Crystal record: TaCo4Cu (F-43m)

The starting structure is a calculated one from the Alexandria database (agm003199588).

We optimised the atoms and lattice with plane-wave PBEsol in VASP, keeping the symmetry. We then ran r2SCAN (VASP) on the result. For comparison we relaxed it with the machine-learned potential PET-OMat-S.

Computing times, on virtual CPUs of a shared AMD EPYC server
Method | k-points | One run
PBEsol (VASP) | 10×10×10 | not given
r2SCAN (VASP) | 10×10×10 | not given
PET-OMat-S | n/a | under 1 s on 1 CPU
PBEsol+DMFT (w2dynamics) | 14×14×14 | 6.2 min on 8 CPUs
One run is the wall time to compute the 6-atom cell from scratch, at fixed geometry with those k-points, plus any analysis of its bands, orbitals and charges, which differs between methods. DMFT's k-points and times are for primitive cells, which can have fewer atoms, and one run covers its bands and all the iterations of its loop.

The orbital moments come from the runs for the magnetic anisotropy, which add spin-orbit coupling to each method's collinear density on a finer k-mesh than the one listed (in the first method, 12×12×12), with the spins along a cube axis. The element is Co. Such a moment is a mean over its atoms, is positive along an atom's spin, and counts only what lies near the atom, in a way that differs between programs. In tests, PBEsol's were about right for Ni, but 25 to 40% below the measured ones for Fe and Co. Bulk TaCo4Cu was computed with parallel spins. At its relaxed geometry under PBEsol, one antiparallel start ends within 15 meV per magnetic atom, so the true order is left open.

{"space_group": "F-43m (No. 216)", "abc_angstrom": [6.51, 6.51, 6.51], "angles": [90, 90, 90], "sites": [["Co", "16e", 0.1244, 0.1244, 0.6244], ["Cu", "4c", 0.25, 0.25, 0.25], ["Ta", "4a", 0, 0, 0]]}

At 0 K, PBEsol finds no imaginary vibration at the zone centre.

Formation energy (eV/atom): PBEsol gives −0.099, PET-OMat-S gives −0.076
Spin moment per atom (μB): PBEsol gives 0.45, r2SCAN gives 0.85
Volume per atom (Å³): PBEsol gives 11.50, PET-OMat-S gives 11.99
Orbital moment of the most magnetic element (μB): PBEsol gives 0.055

It has no band gap in PBEsol, and the states at the Fermi level are mainly Co d. With 14×14×14 k-points in place of 10×10×10, PBEsol gives a spin moment per atom of 0.41 μB. Dynamical mean-field theory (PBEsol+DMFT in w2dynamics; U = 7.3 eV and J = 0.88 eV on Co d) describes the paramagnet at 600 K. Such results depend on U and J. The paramagnet is a Fermi liquid. It has a mass enhancement of 1.6 and no large unscreened d moment.